Crystal record: W2Ta3Ni (Cm)

This crystal was built from W2Mo3Ni (Cm; itself made from Mo by substitution) by replacing Mo by Ta.

r2SCAN: meta-GGA DFT (our DFT code), gave the structure
HSE06: hybrid DFT (our DFT code), relaxed for itself
MACE-MPA-0: machine-learned potential, relaxed for itself
HISS: hybrid DFT (our DFT code), relaxed for itself

Computing times, on virtual CPUs of a shared AMD EPYC server
Method | k-points | One run
r2SCAN (our DFT code) | 15×15×5 | 3.7 min on 1 CPU
r2SCAN (VASP) | 15×15×5 | not given
TASK (VASP) | 15×15×5 | not given
r2SCAN+rVV10 (our DFT code) | 15×15×5 | 2.4 min on 1 CPU
HSE06 (our DFT code) | 12×12×4 | 1.9 min on 8 CPUs
HISS (our DFT code) | 12×12×4 | 1.9 min on 8 CPUs
MACE-MPA-0 | n/a | under 1 s on 1 CPU
One run is the wall time to compute the 6-atom cell from scratch, at fixed geometry with those k-points, plus any analysis of its bands, orbitals and charges, which differs between methods.

A machine-learned potential finds that this structure, once disturbed, distorts and gains at least 110 meV per atom. The properties listed below are for a state with no moment on Ni. HSE06 tends to make a metal's bands too wide and its moments too large, so a GGA is often nearer to measurement. HISS tends to make a metal's bands too wide and its moments too large, so a GGA is often nearer to measurement. HISS is a doubly range-separated hybrid on PBE, with exact exchange only at middle range. The density of states is a broadened average over interpolated bands, and can be 20% or more from the value at the Fermi level itself.

The crystal is monoclinic (Cm). Its primitive cell in POSCAR format:
W2Ta3Ni
1.0
4.7187 -1.3753 -0.0655
4.7187 1.3753 -0.0655
-3.529 0 7.5627
Ni Ta W
1 3 2
Direct
0.6646 0.6646 0.828
0.018 0.018 0.978
0.6712 0.6712 0.3385
0.3477 0.3477 0.1496
0.3101 0.3101 0.6836
0.9885 0.9885 0.5223

Property | r2SCAN | HSE06 | MACE-MPA-0 | HISS
Formation energy (eV/atom) | 0.201 | 0.233 | 0.166 | n/a
Volume per atom (Å³) | 16.25 | 16.23 | 16.40 | 16.14
Density of states at E_F (states/eV per atom) | 0.76 | 0.55 | n/a | 0.56

It has no band gap in r2SCAN, and the states at the Fermi level are mainly Ta d and W d. It has none in HSE06 or HISS either. The force field EAM has no result, as it relaxes the crystal to another structure.

At 0 K, MACE-MPA-0 finds it unstable, with imaginary vibration at the zone centre (down to 33i cm⁻¹). In r2SCAN it is unstable against its elements.